Relaxed structures: CrN

Films of CrN with (110) faces were cut to different thicknesses. Each has the bulk's composition, and bare surfaces. The in-plane lattice was held at the bulk's, and all atoms relaxed.

The (110) surface of CrN (Fm-3m), 4.3 Å film, spin-polarized, not the ground state, relaxed in PBEsol (GPAW):
6
Lattice="2.8696 0 0 0 4.0582 0 0 0 15.8703" pbc="T T F"
N 1.435 0 6.512
Cr 1.435 2.029 6.615
Cr 0 0 7.935
N 0 2.029 7.935
Cr 1.435 2.029 9.255
N 1.435 0 9.358

The (110) surface of CrN (Fm-3m), 7.2 Å film, spin-polarized, not the ground state, relaxed in PBEsol (GPAW) (doubtful):
10
Lattice="2.8696 0 0 0 4.0582 0 0 0 18.7406" pbc="T T F"
N 1.435 0 6.449
Cr 1.435 2.029 6.741
Cr 0 0 7.722
N 0 2.029 7.938
N 1.435 0 9.37
Cr 1.435 2.029 9.37
N 0 2.029 10.803
Cr 0 0 11.019
Cr 1.435 2.029 12
N 1.435 0 12.292
